Crystal record: HfZrRh2Sb2 (R3m)

The starting structure is a calculated one from the Alexandria database (agm005483678).

How was it computed?
VASP relaxed the cell in r2SCAN, with PBE PAW potentials (Zr_sv, Rh_pv, Sb, Hf_pv), a 450 eV cutoff, Gaussian smearing of 0.02 eV. That geometry also served for G0W0@r2SCAN (VASP).

Computing times, on virtual CPUs of a shared Intel Xeon server
Method | k-points | One run
r2SCAN (VASP) | 6×6×6 | not given
rMGGAC (VASP) | 6×6×6 | not given
LAK (VASP) | 6×6×6 | not given
HSEsol (VASP) | 4×4×4 | not given
HSE06 (VASP) | 4×4×4 | not given
G0W0@r2SCAN (VASP) | 4×4×4 | not given
evGW0@r2SCAN (VASP) | 3×3×3 | not given
PBEsol+DMFT (w2dynamics) | 10×10×10 | 10 min on 8 CPUs
One run is the wall time to compute the 6-atom cell from scratch, at fixed geometry with those k-points, plus any analysis of its bands, orbitals and charges, which differs between methods. Semilocal runs correct the energies, forces and stresses of HSE06 (VASP) for a coarse k-mesh, and a single run's time leaves them out. DMFT's k-points and times are for primitive cells, which can have fewer atoms, and one run covers its bands and all the iterations of its loop.

The G0W0@r2SCAN gap is rough, as its basis and k-mesh aren't fully converged. Spin-orbit coupling is left out of the gap, though the crystal holds Sb. A mobility here is the drift mobility that phonons alone allow, with no impurities, defects or alloy disorder; a Hall mobility can be 0.6 to 2 times that. It is from the Boltzmann equation at the r2SCAN geometry, with bands fitted to a separate HSE06 run and spin–orbit coupling added. The phonons and couplings are PBEsol's, as the program for them takes no meta-GGA. The phonons are adjusted to match the speeds of sound and zone-centre vibrations of r2SCAN (VASP), and PBEsol's permittivity is lowered by a rule tuned to measured ones. In tests with r2SCAN the mobility was 0.7 to 1.2 times the highest measured one for the purest crystals (Si, Ge, GaAs and InP). Across 33 crystals this ratio was typically 1.3, as it was with PBEsol, and between 0.8 and 5 in four cases out of five. A change of under about 10% can be numerical.

Where are the atoms?
{"space_group": "R3m (No. 160, hexagonal axes)", "abc_angstrom": [4.439, 4.439, 21.751], "angles": [90, 90, 120], "sites": [["Zr", "3a", 0, 0, 0.4998], ["Rh", "3a", 0, 0, 0.1242], ["Rh", "3a", 0, 0, 0.6255], ["Sb", "3a", 0, 0, 0.2503], ["Sb", "3a", 0, 0, 0.7495], ["Hf", "3a", 0, 0, 0]]}

What does the calculation predict?
Property | r2SCAN | G0W0@r2SCAN
Band gap (eV) | 1.27 | 1.72
Formation energy (eV/atom) | −1.106 | n/a
Volume per atom (Å³) | 20.62 | n/a
Electron mobility at 300 K (mean over directions), in cm²/(V s) | 32.6 | n/a

In r2SCAN the gap is indirect; the valence edge is mainly Zr d and Hf d; the conduction edge is mainly Rh d. The self-consistent evGW0@r2SCAN in the program VASP gives a band gap of 1.71 eV. Dynamical mean-field theory (PBEsol+DMFT in w2dynamics; U = 4.5 eV and J = 0.67 eV on Rh d; a static U of 2 eV on Sb p) describes the paramagnet at 600 K. Such results depend on U and J, and a gap is typically 0.6 eV off. The paramagnet is an insulator, whose states are 21% Rh d just below the gap and 27% just above. It has a gap of about 1.1 eV and no large unscreened d moment.

What is known of its stability?
At 0 K, r2SCAN finds no imaginary vibration at the zone centre.